Relaxed structures: SnSi3O8

In SnSi3O8, every Si atom was replaced by C or Ge. Each began in the structure of SnSi3O8, and the atoms and the lattice relaxed within its symmetry.

SnGe3O8 (C2/m), held on the lattice of SnSi3O8, relaxed in PBE (GPAW):
{"group": "C2/m", "cell": {"a": 8.688, "b": 5.717, "c": 4.408, "beta": 91.63}, "sites": [["Ge", "2d", 0, 0.5, 0.5], ["Ge", "4e", 0.25, 0.25, 0], ["O", "4i", 0.1384, 0, 0.1449], ["O", "4i", 0.1421, 0.5, 0.1791], ["O", "8j", 0.1167, 0.2663, 0.6718], ["Sn", "2c", 0, 0, 0.5]]}
